Relaxed structures: Y2InN3

The Y and In atoms of Y2InN3 were arranged in different patterns on the sites that they share. All patterns used one cell of 12 atoms with 6 of these sites, and the atoms and the lattice relaxed.

Y2InN3 (C2/c), relaxed in PBEsol (Quantum ESPRESSO):
{"group": "C2/c", "cell": {"a": 5.835, "b": 10.181, "c": 5.889, "beta": 109.24}, "sites": [["In", "4e", 0, 0.4182, 0.25], ["N", "4d", 0.25, 0.25, 0.5], ["N", "8f", 0.2479, 0.0843, 0.0013], ["Y", "4e", 0, 0.0842, 0.25], ["Y", "4e", 0, 0.2518, 0.75]]}

Y2InN3 (C2/m), relaxed in PBEsol (Quantum ESPRESSO):
{"group": "C2/m", "cell": {"a": 5.896, "b": 10.199, "c": 5.829, "beta": 109.86}, "sites": [["In", "4g", 0, 0.334, 0], ["N", "4i", 0.2486, 0, 0.7494], ["N", "8j", 0.2496, 0.166, 0.2536], ["Y", "2a", 0, 0, 0], ["Y", "2d", 0, 0.5, 0.5], ["Y", "4h", 0, 0.1679, 0.5]]}
